Tetragonal Ti6Fe7Ga16 from first principles

The starting structure is that of Hf6Ni7Ga16 (Fm-3m), with Ni replaced by Fe, and Hf replaced by Ti.

Method
VASP relaxed the atoms and the lattice in PBE, with PBE PAW potentials (Ti_pv, Fe_pv, Ga_d), a 520 eV cutoff, Gaussian smearing of 0.1 eV and 4×4×4 k-points along the computed cell's own vectors. The spins are collinear and spin–orbit coupling is left out, so no moment has an orbital part. An atom's moment is the part within a sphere round it, so the atoms' moments needn't add up to the cell's. In a test, such moments on V to Ni lay typically 0.2 to 0.4 μB from measured ordered moments. In a test, a search of spin orders like the one below ended with antiparallel spins for three in four known antiferromagnets, and with parallel ones for seven in eight ferromagnets.

Computing times, on virtual CPUs of a shared server
Method | k-points | Work | Runs | Total CPU time
PBE (VASP) | 4×4×4 | 1 cell of 29 atoms, relaxed | 11 | 52 h
A total includes any relaxation, mostly from another method's geometry, and further runs for band edges, spin states, other properties or references, whose cells and meshes can differ.

The PBE formation energy is against the pure elements, each relaxed by the same method, and has no fitted corrections. In a test on known compounds, such values lay typically 0.05 eV per atom from measured enthalpies, and over 0.18 in one case of ten. It doesn't show whether the crystal is stable against other compounds.

Results
Net spin moment of the 29-atom cell: PBE gives 1.55 μB
Formation energy: PBE gives −0.264 eV/atom
Volume: PBE gives 14.69 Å³ per atom

In PBE the state given has antiparallel spins that don't cancel, and no gap or one of under 0.1 eV. Its spins started with sizes of 3 μB on Fe. The crystal was first relaxed from a start with parallel spins, and two other patterns of signs were then tried at that geometry. The lower lay 14 meV per atom of Fe below the first state, so it was relaxed in its turn and is the one given. The first had antiparallel spins that don't cancel, with a net moment of 4.39 μB for this cell. An order that wasn't tried may lie lower. The relaxation kept the symmetry of the atoms and their starting spins. Any distortions of under 0.02 Å were then averaged out. The crystal started in the space group Fm-3m and ended in I4/mmm. That change may belong to this one state at 0 K, and need not be seen in a sample.

Structure
The crystal is tetragonal (I4/mmm). Its 29-atom cell in POSCAR format:
Ti6Fe7Ga16
1.0
0 6.0128 5.8897
6.0128 0 5.8897
6.0128 6.0128 0
Ti Fe Ga
6 7 16
Direct
0.7276 0.7276 0.2724
0.2754 0.7246 0.2754
0.7246 0.2754 0.2754
0.2724 0.2724 0.7276
0.7246 0.2754 0.7246
0.2754 0.7246 0.7246
0 0 0
0 0 0.5
0.5 0 0.5
0 0.5 0.5
0.5 0.5 0
0 0.5 0
0.5 0 0
0.8763 0.8763 0.3744
0.873 0.3744 0.8763
0.3744 0.873 0.8763
0.8763 0.8763 0.873
0.1237 0.1237 0.6256
0.127 0.6256 0.1237
0.6256 0.127 0.1237
0.1237 0.1237 0.127
0.6484 0.6484 0.0571
0.646 0.0571 0.6484
0.0571 0.646 0.6484
0.6484 0.6484 0.646
0.3515 0.3515 0.9429
0.354 0.9429 0.3515
0.9429 0.354 0.3515
0.3515 0.3515 0.354

Spin moments in μB, in the same order of atoms:
PBE: 0.23 −0.01 −0.01 0.23 −0.01 −0.01 −1.53 −1.66 1.47 1.47 −1.66 1.47 1.47 0.00 0.00 0.00 0.00 0.00 0.00 0.00 0.00 0.00 0.00 0.00 0.00 0.00 0.00 0.00 0.00